Crystal record: Ca3Zr2O7 (I4/mmm)

Ca3Zr2O7 was derived from Sr3Ru2O7 (I4/mmm) by replacing Ru by Zr, then replacing Sr by Ca.

We optimised the atoms and lattice with plane-wave PBE in Quantum ESPRESSO, keeping the symmetry. We then ran SCAN (VASP) on the result. For comparison we relaxed it with the machine-learned potential SevenNet-l3i5.

Computing times, on virtual CPUs of a shared server
Method | k-points | One run
PBE (Quantum ESPRESSO) | 6×6×6 | 3.1 min on 2 CPUs
SCAN (VASP) | 6×6×6 | not given
SevenNet-l3i5 | n/a | under 1 s on 1 CPU
One run is the wall time to compute the 12-atom cell from scratch, at fixed geometry with those k-points, plus any analysis of its bands, orbitals and charges, which differs between methods.

A machine-learned potential finds that this structure, once disturbed, distorts and gains at least 132 meV per atom.

Property | Method and value
Band gap (eV) | PBE gives 3.10, SCAN gives 3.60
Formation energy (eV/atom) | PBE gives −3.100, SevenNet-l3i5 gives −3.040
Volume per atom (Å³) | PBE gives 14.41, SevenNet-l3i5 gives 14.65
Harmonic-mean electron mass (m_e) | PBE gives 0.552, SCAN gives 0.560
Harmonic-mean hole mass (m_e) | PBE gives 1.39, SCAN gives 1.40

In PBE the gap is indirect; the valence edge is mainly O p; the conduction edge is mainly Zr d.

At 0 K, SevenNet-l3i5 finds it unstable, with imaginary vibration at the zone centre (down to 158i cm⁻¹).

data_Ca3Zr2O7
_symmetry_space_group_name_H-M 'I4/mmm'
_symmetry_Int_Tables_number 139
_cell_length_a 4.134
_cell_length_b 4.134
_cell_length_c 20.241
_cell_angle_alpha 90
_cell_angle_beta 90
_cell_angle_gamma 90
loop_
_atom_site_label
_atom_site_fract_x
_atom_site_fract_y
_atom_site_fract_z
O1 0 0.5 0.1013
O2 0 0 0.2054
O3 0 0 0
Ca1 0 0 0.5
Ca2 0 0 0.3129
Zr1 0 0 0.1035

Zr has 6 O at 2.06 to 2.09 Å.